Relaxed structures: HfGeTe4

Biaxial strain was applied to HfGeTe4 in the (010) plane. Positive strain is tensile. The atoms and the rest of the lattice relaxed, so that the only stress is the imposed one.

HfGeTe4 (Cmc21), relaxed in rev-vdW-DF2 (CP2K):
{"group": "Cmc2_1", "cell": {"a": 4.028, "b": 16.19, "c": 11.139}, "sites": [["Ge", "4a", 0, 0.227, 0.5404], ["Hf", "4a", 0, 0.3483, 0.7288], ["Te", "4a", 0, 0.0173, 0.2586], ["Te", "4a", 0, 0.1029, 0.0387], ["Te", "4a", 0, 0.2768, 0.3017], ["Te", "4a", 0, 0.3834, 0.9995]]}

HfGeTe4 (Cmc21), -0.75% biaxial strain in the (010) plane, relaxed in PBE+D3(BJ) (GPAW):
{"group": "Cmc2_1", "cell": {"a": 3.931, "b": 15.706, "c": 10.795}, "sites": [["Ge", "4a", 0, 0.2282, 0.5414], ["Hf", "4a", 0, 0.3509, 0.7287], ["Te", "4a", 0, 0.0116, 0.2581], ["Te", "4a", 0, 0.1002, 0.0352], ["Te", "4a", 0, 0.279, 0.3017], ["Te", "4a", 0, 0.3843, 0.0028]]}

HfGeTe4 (Cmc21), -0.75% biaxial strain in the (010) plane, relaxed in rev-vdW-DF2 (CP2K):
{"group": "Cmc2_1", "cell": {"a": 3.998, "b": 16.302, "c": 11.053}, "sites": [["Ge", "4a", 0, 0.2272, 0.5413], ["Hf", "4a", 0, 0.349, 0.7288], ["Te", "4a", 0, 0.0171, 0.2581], ["Te", "4a", 0, 0.1029, 0.0368], ["Te", "4a", 0, 0.276, 0.3015], ["Te", "4a", 0, 0.3832, 0.0012]]}

HfGeTe4 (Cmc21), +0.75% biaxial strain in the (010) plane, relaxed in PBE+D3(BJ) (GPAW):
{"group": "Cmc2_1", "cell": {"a": 3.991, "b": 15.495, "c": 10.958}, "sites": [["Ge", "4a", 0, 0.2284, 0.5396], ["Hf", "4a", 0, 0.3503, 0.7289], ["Te", "4a", 0, 0.0113, 0.259], ["Te", "4a", 0, 0.0997, 0.0388], ["Te", "4a", 0, 0.2799, 0.3018], ["Te", "4a", 0, 0.3843, 0.9998]]}

HfGeTe4 (Cmc21), +0.75% biaxial strain in the (010) plane, relaxed in rev-vdW-DF2 (CP2K):
{"group": "Cmc2_1", "cell": {"a": 4.059, "b": 16.071, "c": 11.22}, "sites": [["Ge", "4a", 0, 0.227, 0.5396], ["Hf", "4a", 0, 0.3479, 0.7292], ["Te", "4a", 0, 0.017, 0.2589], ["Te", "4a", 0, 0.1029, 0.0404], ["Te", "4a", 0, 0.2774, 0.3017], ["Te", "4a", 0, 0.3835, 0.998]]}

HfGeTe4 (Cmc21), +1.5% biaxial strain in the (010) plane, relaxed in PBE+D3(BJ) (GPAW):
{"group": "Cmc2_1", "cell": {"a": 4.02, "b": 15.394, "c": 11.039}, "sites": [["Ge", "4a", 0, 0.2283, 0.5389], ["Hf", "4a", 0, 0.3499, 0.729], ["Te", "4a", 0, 0.0112, 0.2592], ["Te", "4a", 0, 0.0996, 0.0405], ["Te", "4a", 0, 0.2804, 0.302], ["Te", "4a", 0, 0.3843, 0.9983]]}

HfGeTe4 (Cmc21), +1.5% biaxial strain in the (010) plane, relaxed in rev-vdW-DF2 (CP2K):
{"group": "Cmc2_1", "cell": {"a": 4.089, "b": 15.954, "c": 11.304}, "sites": [["Ge", "4a", 0, 0.2269, 0.5389], ["Hf", "4a", 0, 0.3477, 0.7293], ["Te", "4a", 0, 0.0167, 0.2592], ["Te", "4a", 0, 0.1026, 0.0422], ["Te", "4a", 0, 0.2779, 0.3018], ["Te", "4a", 0, 0.3837, 0.9964]]}

HfGeTe4 (Cmc21), +1.5% biaxial strain in the (010) plane, other dimensions held, relaxed in PBE+D3(BJ) (GPAW):
{"group": "Cmc2_1", "cell": {"a": 4.02, "b": 15.599, "c": 11.039}, "sites": [["Ge", "4a", 0, 0.2285, 0.5388], ["Hf", "4a", 0, 0.3493, 0.7288], ["Te", "4a", 0, 0.0134, 0.2592], ["Te", "4a", 0, 0.1003, 0.0404], ["Te", "4a", 0, 0.2795, 0.3018], ["Te", "4a", 0, 0.3831, 0.9988]]}

HfGeTe4 (Cmc21), +1.5% biaxial strain in the (010) plane, other dimensions held, relaxed in rev-vdW-DF2 (CP2K):
{"group": "Cmc2_1", "cell": {"a": 4.089, "b": 16.189, "c": 11.304}, "sites": [["Ge", "4a", 0, 0.2271, 0.5387], ["Hf", "4a", 0, 0.3469, 0.7292], ["Te", "4a", 0, 0.0193, 0.2593], ["Te", "4a", 0, 0.1037, 0.042], ["Te", "4a", 0, 0.277, 0.3017], ["Te", "4a", 0, 0.3824, 0.9969]]}
